Relaxed structures: GeO2

In GeO2, a fraction x of the Ge atoms was replaced by Si. Every composition used one cell of 9 atoms with 3 of these sites, and the atoms and the lattice relaxed.

GeO2 (C2/m), relaxed in r2SCAN (VASP):
{"group": "C2/m", "cell": {"a": 13.669, "b": 2.876, "c": 4.495, "beta": 92.64}, "sites": [["Ge", "2a", 0, 0, 0], ["Ge", "4i", 0.1584, 0.5, 0.5266], ["O", "4i", 0.0634, 0.5, 0.8179], ["O", "4i", 0.0971, 0, 0.316], ["O", "4i", 0.2269, 0, 0.7142]]}

GeO2 (C2/m), relaxed in PBEsol (GPAW):
{"group": "C2/m", "cell": {"a": 13.724, "b": 2.888, "c": 4.524, "beta": 92.5}, "sites": [["Ge", "2a", 0, 0, 0], ["Ge", "4i", 0.1586, 0.5, 0.5249], ["O", "4i", 0.0635, 0.5, 0.818], ["O", "4i", 0.0974, 0, 0.3156], ["O", "4i", 0.2267, 0, 0.7157]]}

GeO2 (C2/m), relaxed in optPBE-vdW (VASP):
{"group": "C2/m", "cell": {"a": 13.887, "b": 2.918, "c": 4.553, "beta": 92.58}, "sites": [["Ge", "2a", 0, 0, 0], ["Ge", "4i", 0.1584, 0.5, 0.526], ["O", "4i", 0.063, 0.5, 0.8174], ["O", "4i", 0.0976, 0, 0.3154], ["O", "4i", 0.2265, 0, 0.7157]]}

Si2GeO6 (Cm), relaxed in r2SCAN (VASP):
{"group": "Cm", "cell": {"a": 13.203, "b": 2.739, "c": 4.322, "beta": 92.66}, "sites": [["Ge", "2a", 0.158, 0.5, 0.5254], ["O", "2a", 0.0583, 0.5, 0.8247], ["O", "2a", 0.0939, 0, 0.303], ["O", "2a", 0.2322, 0, 0.7169], ["O", "2a", 0.2795, 0.5, 0.2868], ["O", "2a", 0.4026, 0.5, 0.6861], ["O", "2a", 0.4359, 0, 0.1856], ["Si", "2a", 0.3433, 0, 0.4721], ["Si", "2a", 0.4963, 0.5, 0.9995]]}

Si2GeO6 (Cm), relaxed in PBEsol (GPAW):
{"group": "Cm", "cell": {"a": 13.268, "b": 2.756, "c": 4.352, "beta": 92.59}, "sites": [["Ge", "2a", 0.1583, 0.5, 0.5247], ["O", "2a", 0.0584, 0.5, 0.8248], ["O", "2a", 0.094, 0, 0.3029], ["O", "2a", 0.2323, 0, 0.7191], ["O", "2a", 0.2793, 0.5, 0.2851], ["O", "2a", 0.4025, 0.5, 0.6859], ["O", "2a", 0.4358, 0, 0.1851], ["Si", "2a", 0.3431, 0, 0.4731], ["Si", "2a", 0.4963, 0.5, 0.9993]]}

SiO2 (C2/m), relaxed in r2SCAN (VASP):
{"group": "C2/m", "cell": {"a": 12.878, "b": 2.674, "c": 4.271, "beta": 92.45}, "sites": [["O", "4i", 0.0638, 0.5, 0.8178], ["O", "4i", 0.0974, 0, 0.3161], ["O", "4i", 0.2268, 0, 0.7114], ["Si", "2a", 0, 0, 0], ["Si", "4i", 0.1587, 0.5, 0.5271]]}

SiO2 (C2/m), relaxed in PBEsol (GPAW):
{"group": "C2/m", "cell": {"a": 12.937, "b": 2.692, "c": 4.307, "beta": 92.62}, "sites": [["O", "4i", 0.0644, 0.5, 0.8203], ["O", "4i", 0.0969, 0, 0.3183], ["O", "4i", 0.2275, 0, 0.7133], ["Si", "2a", 0, 0, 0], ["Si", "4i", 0.1589, 0.5, 0.5277]]}
